Computed properties of LiMgInO3 (Imm2)

The starting structure is a calculated one, made by putting other elements into a structure from the Materials Project or the Crystallography Open Database and relaxing it with the learned potential PET-OMat.

Method
Structure relaxed by r2SCAN in the program VASP. Also run on that structure: the hybrid HSE06 (VASP).

Computing times, on virtual CPUs of a shared Intel Xeon server
Method | k-points | One run
r2SCAN (VASP) | 8×8×8 | 3.2 min on 1 CPU
r2SCAN+rVV10 (VASP) | 8×8×8 | 2.7 min on 1 CPU
DSH (VASP) | 5×5×5 | 5.6 min on 8 CPUs
HSE06 (VASP) | 5×5×5 | 6.6 min on 6 CPUs
One run is the wall time to compute the 6-atom cell from scratch, at fixed geometry with those k-points, plus any analysis of its bands, orbitals and charges, which differs between methods. One run of DSH (VASP) leaves out the run for its permittivity.

A mobility here is the drift mobility that phonons alone allow, with no impurities, defects or alloy disorder; a Hall mobility can be 0.6 to 2 times that. It is from the Boltzmann equation at the r2SCAN geometry, with bands fitted to a separate HSE06 run and spin–orbit coupling added. The phonons and couplings are PBEsol's, as the program for them takes no meta-GGA. The phonons are adjusted to match the speeds of sound and zone-centre vibrations of r2SCAN (VASP), and PBEsol's permittivity is lowered by a rule tuned to measured ones. In tests with r2SCAN the mobility was 0.7 to 1.2 times the highest measured one for the purest crystals (Si, Ge, GaAs and InP). Across 33 crystals this ratio was typically 1.3, as it was with PBEsol, and between 0.8 and 5 in four cases out of five. A change of under about 10% can be numerical.

Properties
Method | Band gap (eV) | Formation energy (eV/atom) | Volume per atom (Å³) | Electron mobility at 300 K (mean over directions), in cm²/(V s)
r2SCAN | 3.30 | −2.326 | 10.22 | 151
HSE06 | 4.18 | n/a | n/a | n/a

In r2SCAN the gap is indirect; the valence edge is mainly O p; the conduction edge is mainly In s and O s. The hybrid DSH in the program VASP disagrees on the band gap, giving 5.38 eV. TM in the program VASP has no result, as its relaxation didn't settle in 14 steps.

Stability
At 0 K, r2SCAN finds no imaginary vibration at the zone centre.

Structure
The crystal is orthorhombic (Imm2). Its primitive cell in extended XYZ format, in Å:
6
Lattice="-3.0974 0 0 0 4.2684 0 1.5487 -2.1342 -4.6395" pbc="T T T"
Li -1.549 2.134 -4.633
O -1.549 0 -4.583
O -1.549 0 -1.48
O 0 2.134 -2.844
Mg -1.549 2.134 -1.407
In 0 0 -3.033